Relaxed structures: HfZr2SSe5

In HfZr2SSe5, every Zr atom was replaced by Ti or V. Each began in the structure of HfZr2SSe5, and the atoms and the lattice relaxed within its symmetry.

HfZr2SSe5 (P3m1), relaxed in r2SCAN+D3(BJ) (VASP):
{"group": "P3m1", "cell": {"a": 3.752, "c": 18.379}, "sites": [["Hf", "1a", 0, 0, 0.3304], ["S", "1b", "1/3", "2/3", 0.0811], ["Se", "1b", "1/3", "2/3", 0.4147], ["Se", "1b", "1/3", "2/3", 0.7536], ["Se", "1c", "2/3", "1/3", 0.2461], ["Se", "1c", "2/3", "1/3", 0.5814], ["Se", "1c", "2/3", "1/3", 0.9188], ["Zr", "1a", 0, 0, 0.0063], ["Zr", "1a", 0, 0, 0.6675]]}

HfZr2SSe5 (P3m1), relaxed in rev-vdW-DF2 (VASP):
{"group": "P3m1", "cell": {"a": 3.737, "c": 18.29}, "sites": [["Hf", "1a", 0, 0, 0.3305], ["S", "1b", "1/3", "2/3", 0.0824], ["Se", "1b", "1/3", "2/3", 0.417], ["Se", "1b", "1/3", "2/3", 0.7555], ["Se", "1c", "2/3", "1/3", 0.2442], ["Se", "1c", "2/3", "1/3", 0.5797], ["Se", "1c", "2/3", "1/3", 0.9169], ["Zr", "1a", 0, 0, 0.0063], ["Zr", "1a", 0, 0, 0.6676]]}

HfTi2SSe5 (P3m1), relaxed in r2SCAN+D3(BJ) (VASP):
{"group": "P3m1", "cell": {"a": 3.595, "c": 18.076}, "sites": [["Hf", "1a", 0, 0, 0.3298], ["S", "1b", "1/3", "2/3", 0.0756], ["Se", "1b", "1/3", "2/3", 0.4192], ["Se", "1b", "1/3", "2/3", 0.7532], ["Se", "1c", "2/3", "1/3", 0.2403], ["Se", "1c", "2/3", "1/3", 0.5873], ["Se", "1c", "2/3", "1/3", 0.9195], ["Ti", "1a", 0, 0, 0.0047], ["Ti", "1a", 0, 0, 0.6704]]}

HfTi2SSe5 (P3m1), relaxed in rev-vdW-DF2 (VASP):
{"group": "P3m1", "cell": {"a": 3.576, "c": 17.97}, "sites": [["Hf", "1a", 0, 0, 0.3298], ["S", "1b", "1/3", "2/3", 0.0768], ["Se", "1b", "1/3", "2/3", 0.4218], ["Se", "1b", "1/3", "2/3", 0.7556], ["Se", "1c", "2/3", "1/3", 0.2378], ["Se", "1c", "2/3", "1/3", 0.5857], ["Se", "1c", "2/3", "1/3", 0.9171], ["Ti", "1a", 0, 0, 0.0046], ["Ti", "1a", 0, 0, 0.6708]]}

HfV2SSe5 (P3m1), spin-polarized, relaxed in r2SCAN+D3(BJ) (VASP):
{"group": "P3m1", "cell": {"a": 3.524, "c": 17.86}, "sites": [["Hf", "1a", 0, 0, 0.3291], ["S", "1b", "1/3", "2/3", 0.0737], ["Se", "1b", "1/3", "2/3", 0.4215], ["Se", "1b", "1/3", "2/3", 0.7552], ["Se", "1c", "2/3", "1/3", 0.2369], ["Se", "1c", "2/3", "1/3", 0.5895], ["Se", "1c", "2/3", "1/3", 0.9178], ["V", "1a", 0, 0, 0.0039], ["V", "1a", 0, 0, 0.6725]]}

HfV2SSe5 (P3m1), spin-polarized, relaxed in rev-vdW-DF2 (VASP):
{"group": "P3m1", "cell": {"a": 3.497, "c": 17.808}, "sites": [["Hf", "1a", 0, 0, 0.3291], ["S", "1b", "1/3", "2/3", 0.0751], ["Se", "1b", "1/3", "2/3", 0.424], ["Se", "1b", "1/3", "2/3", 0.7566], ["Se", "1c", "2/3", "1/3", 0.2344], ["Se", "1c", "2/3", "1/3", 0.5877], ["Se", "1c", "2/3", "1/3", 0.9167], ["V", "1a", 0, 0, 0.004], ["V", "1a", 0, 0, 0.6723]]}

HfV2SSe5 (P3m1), held on the lattice of HfZr2SSe5, spin-polarized, relaxed in r2SCAN+D3(BJ) (VASP):
{"group": "P3m1", "cell": {"a": 3.755, "c": 18.376}, "sites": [["Hf", "1a", 0, 0, 0.3308], ["S", "1b", "1/3", "2/3", 0.0556], ["Se", "1b", "1/3", "2/3", 0.4157], ["Se", "1b", "1/3", "2/3", 0.7554], ["Se", "1c", "2/3", "1/3", 0.2461], ["Se", "1c", "2/3", "1/3", 0.6046], ["Se", "1c", "2/3", "1/3", 0.9157], ["V", "1a", 0, 0, 0.6788], ["V", "1a", 0, 0, 0.9973]]}

HfV2SSe5 (P3m1), held on the lattice of HfZr2SSe5, spin-polarized, relaxed in rev-vdW-DF2 (VASP):
{"group": "P3m1", "cell": {"a": 3.741, "c": 18.284}, "sites": [["Hf", "1a", 0, 0, 0.3314], ["S", "1b", "1/3", "2/3", 0.0564], ["Se", "1b", "1/3", "2/3", 0.4184], ["Se", "1b", "1/3", "2/3", 0.7564], ["Se", "1c", "2/3", "1/3", 0.2446], ["Se", "1c", "2/3", "1/3", 0.6029], ["Se", "1c", "2/3", "1/3", 0.9146], ["V", "1a", 0, 0, 0.6789], ["V", "1a", 0, 0, 0.9965]]}
